Relaxed structures: Ge

In pure Ge, every Ge atom was replaced by C, Si or Sn. Each began in the structure of Ge, and the atoms and the lattice relaxed within its symmetry.

Ge (P63/mmc), relaxed in rev-vdW-DF2 (VASP):
{"group": "P6_3/mmc", "cell": {"a": 4.062, "c": 6.695}, "sites": [["Ge", "4f", "1/3", "2/3", 0.5629]]}

C (P63/mmc), relaxed in PBE (CP2K):
{"group": "P6_3/mmc", "cell": {"a": 2.516, "c": 4.186}, "sites": [["C", "4f", "1/3", "2/3", 0.5628]]}

Si (P63/mmc), relaxed in rev-vdW-DF2 (VASP):
{"group": "P6_3/mmc", "cell": {"a": 3.84, "c": 6.354}, "sites": [["Si", "4f", "1/3", "2/3", 0.5631]]}

Sn (P63/mmc), relaxed in rev-vdW-DF2 (VASP):
{"group": "P6_3/mmc", "cell": {"a": 4.659, "c": 7.662}, "sites": [["Sn", "4f", "1/3", "2/3", 0.5627]]}

Sn (P63/mmc), relaxed in PBE (CP2K):
{"group": "P6_3/mmc", "cell": {"a": 4.715, "c": 7.75}, "sites": [["Sn", "4f", "1/3", "2/3", 0.5626]]}
